Computed properties of FeCo3Ga2 (Cmmm)

FeCo3Ga2 was derived from MnCo3Ga2 (Cmmm) by replacing Mn by Fe.

Method
PBEsol: plane-wave DFT (GPAW), gave the structure
PET-OMat-S: machine-learned potential, relaxed for itself
r2SCAN: meta-GGA DFT (VASP), at the PBEsol geometry
SCAN+rVV10: meta-GGA DFT (VASP), at the PBEsol geometry

Computing times, on virtual CPUs of a shared Intel Xeon server
Method | k-points | One run
PBEsol (GPAW) | 9×9×12 | 5.5 min on 8 CPUs
r2SCAN (VASP) | 9×9×12 | not given
SCAN+rVV10 (VASP) | 9×9×12 | not given
PET-OMat-S | n/a | under 1 s on 1 CPU
PBEsol+DMFT (w2dynamics) | 12×10×10 | not given
One run is the wall time to compute the 6-atom cell from scratch, at fixed geometry with those k-points, plus any analysis of its bands, orbitals and charges, which differs between methods. DMFT's k-points and times are for primitive cells, which can have fewer atoms, and one run covers its bands and all the iterations of its loop.

SCAN+rVV10 is the meta-GGA SCAN with nonlocal correlation for dispersion forces. The density of states is a broadened average over interpolated bands, and can be 20% or more from the value at the Fermi level itself. The spins were started parallel, and another order may lie lower.

Structure
The crystal is orthorhombic (Cmmm). Its primitive cell in JSON:
{"lattice_angstrom": [[1.9915, -5.975, 0.0], [1.9915, 5.975, 0.0], [0.0, 0.0, 2.8889]], "species": ["Fe", "Co", "Co", "Co", "Ga", "Ga"], "fractional": [[0.0, 0.0, 0.0], [0.5, 0.5, 0.5], [0.8353, 0.1647, 0.5], [0.1647, 0.8353, 0.5], [0.6638, 0.3362, 0.0], [0.3362, 0.6638, 0.0]]}

Properties
Property | Method and value
Formation energy (eV/atom) | PBEsol gives −0.225, PET-OMat-S gives −0.203
Spin moment per atom (μB) | PBEsol gives 0.85, r2SCAN gives 0.97, SCAN+rVV10 gives 1.00
Volume per atom (Å³) | PBEsol gives 11.46, PET-OMat-S gives 11.84
Bulk modulus (GPa) | PET-OMat-S gives 168
Density of states within 0.4 eV of E_F (states/eV per atom) | PBEsol gives 0.60, r2SCAN gives 0.54, SCAN+rVV10 gives 0.50

It has no band gap in PBEsol, and the states at the Fermi level are mainly Co d. Dynamical mean-field theory (PBEsol+DMFT in w2dynamics; U = 7.3 eV and J = 0.88 eV on Co d; U = 6.6 eV and J = 0.82 eV on Fe d) describes the paramagnet at 600 K. Such results depend on U and J. The paramagnet is a bad metal, in which d electrons of Fe scatter too strongly to form quasiparticles, so it has no mass enhancement. It has unscreened d moments of up to 2.5 μB.

Stability
At 0 K, PET-OMat-S finds no imaginary vibration in a supercell of 12 atoms.